Relaxed structures: CsRbAl2BrCl5

In CsRbAl2BrCl5, every Al atom was replaced by Ga or In. Each began in the structure of CsRbAl2BrCl5, and the atoms and the lattice relaxed within its symmetry.

CsRbAl2BrCl5 (Imm2), unstable to distortion according to a learned potential, relaxed in LDA (VASP):
{"group": "Imm2", "cell": {"a": 7.125, "b": 7.193, "c": 10.426}, "sites": [["Al", "2a", 0, 0, 0.5045], ["Al", "2a", 0, 0, 0.9933], ["Br", "2a", 0, 0, 0.237], ["Cl", "2a", 0, 0, 0.7728], ["Cl", "8e", 0.2298, 0.228, 0.9984], ["Cs", "2b", 0, 0.5, 0.2485], ["Rb", "2b", 0, 0.5, 0.7503]]}

CsRbAl2BrCl5 (Imm2), unstable to distortion according to a learned potential, relaxed in PBE+D3 (CP2K):
{"group": "Imm2", "cell": {"a": 7.37, "b": 7.424, "c": 11.032}, "sites": [["Al", "2a", 0, 0, 0.4906], ["Al", "2a", 0, 0, 0.9807], ["Br", "2a", 0, 0, 0.2499], ["Cl", "2a", 0, 0, 0.7761], ["Cl", "8e", 0.2227, 0.221, 0.0024], ["Cs", "2b", 0, 0.5, 0.2471], ["Rb", "2b", 0, 0.5, 0.7461]]}

CsRbGa2BrCl5 (Imm2), relaxed in LDA (VASP):
{"group": "Imm2", "cell": {"a": 7.132, "b": 7.183, "c": 10.362}, "sites": [["Br", "2a", 0, 0, 0.2392], ["Cl", "2a", 0, 0, 0.7677], ["Cl", "8e", 0.234, 0.233, 0.9976], ["Cs", "2b", 0, 0.5, 0.2489], ["Ga", "2a", 0, 0, 0.5067], ["Ga", "2a", 0, 0, 0.995], ["Rb", "2b", 0, 0.5, 0.752]]}

CsRbGa2BrCl5 (Imm2), relaxed in PBE+D3 (CP2K):
{"group": "Imm2", "cell": {"a": 7.429, "b": 7.463, "c": 10.823}, "sites": [["Br", "2a", 0, 0, 0.2389], ["Cl", "2a", 0, 0, 0.7723], ["Cl", "8e", 0.2291, 0.2282, 0.9994], ["Cs", "2b", 0, 0.5, 0.2494], ["Ga", "2a", 0, 0, 0.5005], ["Ga", "2a", 0, 0, 0.9916], ["Rb", "2b", 0, 0.5, 0.7498]]}

CsRbIn2BrCl5 (Imm2), unstable to distortion according to a learned potential, relaxed in LDA (VASP):
{"group": "Imm2", "cell": {"a": 7.465, "b": 7.606, "c": 10.962}, "sites": [["Br", "2a", 0, 0, 0.7654], ["Cl", "2a", 0, 0, 0.2374], ["Cl", "8e", 0.24, 0.2311, 0.0118], ["Cs", "2b", 0, 0.5, 0.2433], ["In", "2a", 0, 0, 0.0067], ["In", "2a", 0, 0, 0.4925], ["Rb", "2b", 0, 0.5, 0.7074]]}

CsRbIn2BrCl5 (Imm2), unstable to distortion according to a learned potential, relaxed in PBE+D3 (CP2K):
{"group": "Imm2", "cell": {"a": 7.762, "b": 7.779, "c": 11.249}, "sites": [["Br", "2a", 0, 0, 0.2376], ["Cl", "2a", 0, 0, 0.7685], ["Cl", "8e", 0.2327, 0.2329, 0.9967], ["Cs", "2b", 0, 0.5, 0.25], ["In", "2a", 0, 0, 0.5087], ["In", "2a", 0, 0, 0.9959], ["Rb", "2b", 0, 0.5, 0.7526]]}

CsRbIn2BrCl5 (Imm2), held on the lattice of CsRbAl2BrCl5, relaxed in PBEsol (GPAW):
{"group": "Imm2", "cell": {"a": 7.255, "b": 7.317, "c": 10.632}, "sites": [["Br", "2a", 0, 0, 0.2469], ["Cl", "2a", 0, 0, 0.7563], ["Cl", "8e", 0.2452, 0.2449, 0.9979], ["Cs", "2b", 0, 0.5, 0.2494], ["In", "2a", 0, 0, 0.5077], ["In", "2a", 0, 0, 0.9958], ["Rb", "2b", 0, 0.5, 0.7524]]}

CsRbIn2BrCl5 (Imm2), held on the lattice of CsRbAl2BrCl5, relaxed in PBE+D3 (CP2K):
{"group": "Imm2", "cell": {"a": 7.372, "b": 7.424, "c": 11.008}, "sites": [["Br", "2a", 0, 0, 0.2424], ["Cl", "2a", 0, 0, 0.7645], ["Cl", "8e", 0.2398, 0.2389, 0.9964], ["Cs", "2b", 0, 0.5, 0.249], ["In", "2a", 0, 0, 0.5109], ["In", "2a", 0, 0, 0.9969], ["Rb", "2b", 0, 0.5, 0.7506]]}
